Crystal record: BeHgZn2Te4 (Pm)

The starting structure is that of ZnTe (P6_3mc), with 1/4 of the Zn replaced by Hg and 1/4 of the Zn replaced by Be in one ordered arrangement.

Method
The geometry is from PBEsol (VASP, 450 eV cutoff) under symmetry constraints. Single-point runs followed with the hybrid HSE06@PBE (GPAW) and mBJ (VASP). Values from the machine-learned potential MACE-MPA-0 follow a separate relaxation.

Computing times, on virtual CPUs of a shared server
Method | k-points | One run
PBEsol (VASP) | 4×6×4 | not given
mBJ (VASP) | 4×6×4 | not given
HSE06@PBE (GPAW) | 2×4×2 | 2.8 min on 2 CPUs
MACE-MPA-0 | n/a | under 1 s on 1 CPU
One run is the wall time to compute the 8-atom cell from scratch, at fixed geometry with those k-points, plus any analysis of its bands, orbitals and charges, which differs between methods.

Spin-orbit coupling is left out of the properties listed below, though the crystal holds Hg and Te.

Properties
Band gap (eV): PBEsol gives 0.82, HSE06@PBE gives 1.70, mBJ gives 1.61
Formation energy (eV/atom): PBEsol gives −0.279, MACE-MPA-0 gives −0.347
Volume per atom (Å³): PBEsol gives 27.90, MACE-MPA-0 gives 29.59
Bulk modulus (GPa): MACE-MPA-0 gives 47
Harmonic-mean electron mass (m_e): PBEsol gives 0.091
Harmonic-mean hole mass (m_e): PBEsol gives 0.20

In PBEsol the gap is direct; the valence edge is mainly Te p; the conduction edge is mainly Te s, Hg s and Zn s.

Stability
At 0 K, MACE-MPA-0 finds no imaginary vibration in a supercell of 16 atoms.

Structure
Monoclinic, Pm (No. 6), with a = 7.047 Å, b = 4.267 Å, c = 7.423 Å, β = 90.0°
Be 1b (0.002, 1/2, 0.830)
Zn 1a (0.002, 0, 0.339), 1a (0.496, 0, 0.676)
Te 1a (0.632, 0, 0.351), 1b (0.100, 1/2, 0.149), 1b (0.654, 1/2, 0.816), 1a (0.121, 0, 0.683)
Hg 1b (0.493, 1/2, 0.155)

Be has 4 Te at 2.46 to 2.54 Å; Zn has 4 Te at 2.59 to 2.69 Å; Hg has 4 Te at 2.76 to 2.77 Å.